Relaxed structures: Hf3S4Se2

In Hf3S4Se2, every Hf atom was replaced by Ti, Zr or Mo. Each began in the structure of Hf3S4Se2, and the atoms and the lattice relaxed within its symmetry.

Hf3S4Se2 (Cm), relaxed in r2SCAN+rVV10:
{"group": "Cm", "cell": {"a": 13.597, "b": 3.671, "c": 8.746, "beta": 105.54}, "sites": [["Hf", "2a", 0.003, 0, 0], ["Hf", "2a", 0.1683, 0.5, 0.3285], ["Hf", "2a", 0.3368, 0, 0.6635], ["S", "2a", 0.0248, 0.5, 0.8087], ["S", "2a", 0.1927, 0, 0.1417], ["S", "2a", 0.3577, 0.5, 0.4746], ["S", "2a", 0.4785, 0, 0.1879], ["Se", "2a", 0.1351, 0, 0.5295], ["Se", "2a", 0.3031, 0.5, 0.8657]]}

Hf3S4Se2 (Cm), relaxed in rVV10:
{"group": "Cm", "cell": {"a": 13.594, "b": 3.71, "c": 8.781, "beta": 104.82}, "sites": [["Hf", "2a", 0.0028, 0, 0.0003], ["Hf", "2a", 0.1686, 0.5, 0.3281], ["Hf", "2a", 0.3375, 0, 0.6628], ["S", "2a", 0.0261, 0.5, 0.8079], ["S", "2a", 0.1938, 0, 0.1403], ["S", "2a", 0.3592, 0.5, 0.4729], ["S", "2a", 0.4773, 0, 0.1894], ["Se", "2a", 0.1335, 0, 0.5313], ["Se", "2a", 0.3012, 0.5, 0.8671]]}

Ti3S4Se2 (Cm), relaxed in rVV10:
{"group": "Cm", "cell": {"a": 13.223, "b": 3.48, "c": 8.443, "beta": 107.23}, "sites": [["S", "2a", 0.0256, 0.5, 0.8089], ["S", "2a", 0.1936, 0, 0.1413], ["S", "2a", 0.3582, 0.5, 0.4736], ["S", "2a", 0.4768, 0, 0.1889], ["Se", "2a", 0.1335, 0, 0.5313], ["Se", "2a", 0.3013, 0.5, 0.867], ["Ti", "2a", 0.0037, 0, 0.0012], ["Ti", "2a", 0.1681, 0.5, 0.3258], ["Ti", "2a", 0.3392, 0, 0.662]]}

Zr3S4Se2 (Cm), relaxed in r2SCAN+rVV10:
{"group": "Cm", "cell": {"a": 13.599, "b": 3.712, "c": 8.786, "beta": 104.78}, "sites": [["S", "2a", 0.0254, 0.5, 0.8087], ["S", "2a", 0.193, 0, 0.141], ["S", "2a", 0.3584, 0.5, 0.4735], ["S", "2a", 0.4777, 0, 0.1889], ["Se", "2a", 0.1348, 0, 0.5305], ["Se", "2a", 0.3022, 0.5, 0.8657], ["Zr", "2a", 0.0027, 0, 0.0003], ["Zr", "2a", 0.1684, 0.5, 0.3283], ["Zr", "2a", 0.3374, 0, 0.663]]}

Zr3S4Se2 (Cm), relaxed in rVV10:
{"group": "Cm", "cell": {"a": 13.579, "b": 3.742, "c": 8.806, "beta": 104.15}, "sites": [["S", "2a", 0.0267, 0.5, 0.8079], ["S", "2a", 0.1942, 0, 0.1395], ["S", "2a", 0.3599, 0.5, 0.4718], ["S", "2a", 0.4764, 0, 0.1905], ["Se", "2a", 0.1331, 0, 0.5324], ["Se", "2a", 0.3002, 0.5, 0.8672], ["Zr", "2a", 0.0024, 0, 0.0007], ["Zr", "2a", 0.1689, 0.5, 0.3278], ["Zr", "2a", 0.3382, 0, 0.6622]]}

Mo3S4Se2 (Cm), unstable to distortion according to a learned potential, relaxed in r2SCAN+rVV10:
{"group": "Cm", "cell": {"a": 13.922, "b": 3.222, "c": 8.568, "beta": 113.7}, "sites": [["Mo", "2a", 0.1459, 0.5, 0.2954], ["Mo", "2a", 0.3511, 0, 0.7154], ["Mo", "2a", 0.4934, 0.5, 0.9951], ["S", "2a", 0.03, 0.5, 0.8102], ["S", "2a", 0.1588, 0, 0.5163], ["S", "2a", 0.3023, 0.5, 0.8726], ["S", "2a", 0.4661, 0, 0.1944], ["Se", "2a", 0.1981, 0, 0.1227], ["Se", "2a", 0.3544, 0.5, 0.4779]]}

Mo3S4Se2 (Cm), unstable to distortion according to a learned potential, relaxed in rVV10:
{"group": "Cm", "cell": {"a": 13.909, "b": 3.264, "c": 8.611, "beta": 112.82}, "sites": [["Mo", "2a", 0.1452, 0.5, 0.2954], ["Mo", "2a", 0.3512, 0, 0.7156], ["Mo", "2a", 0.4933, 0.5, 0.9959], ["S", "2a", 0.0315, 0.5, 0.809], ["S", "2a", 0.1577, 0, 0.5175], ["S", "2a", 0.3005, 0.5, 0.8732], ["S", "2a", 0.4641, 0, 0.1964], ["Se", "2a", 0.1999, 0, 0.1213], ["Se", "2a", 0.3567, 0.5, 0.4755]]}

Mo3S4Se2 (Cm), held on the lattice of Hf3S4Se2, spin-polarized, relaxed in r2SCAN+rVV10:
{"group": "Cm", "cell": {"a": 13.598, "b": 3.672, "c": 8.747, "beta": 105.55}, "sites": [["Mo", "2a", 0.0147, 0, 0.0427], ["Mo", "2a", 0.1435, 0.5, 0.2827], ["Mo", "2a", 0.3605, 0, 0.6726], ["S", "2a", 0.0257, 0.5, 0.8353], ["S", "2a", 0.1959, 0, 0.1385], ["S", "2a", 0.3383, 0.5, 0.4833], ["S", "2a", 0.4655, 0, 0.1879], ["Se", "2a", 0.1413, 0, 0.5038], ["Se", "2a", 0.3145, 0.5, 0.8532]]}

Mo3S4Se2 (Cm), held on the lattice of Hf3S4Se2, spin-polarized, relaxed in rVV10:
{"group": "Cm", "cell": {"a": 13.593, "b": 3.711, "c": 8.78, "beta": 104.82}, "sites": [["Mo", "2a", 0.0167, 0, 0.0521], ["Mo", "2a", 0.1445, 0.5, 0.2806], ["Mo", "2a", 0.3609, 0, 0.6645], ["S", "2a", 0.0225, 0.5, 0.8376], ["S", "2a", 0.1985, 0, 0.1339], ["S", "2a", 0.3374, 0.5, 0.4744], ["S", "2a", 0.4627, 0, 0.1965], ["Se", "2a", 0.1416, 0, 0.5078], ["Se", "2a", 0.315, 0.5, 0.8526]]}
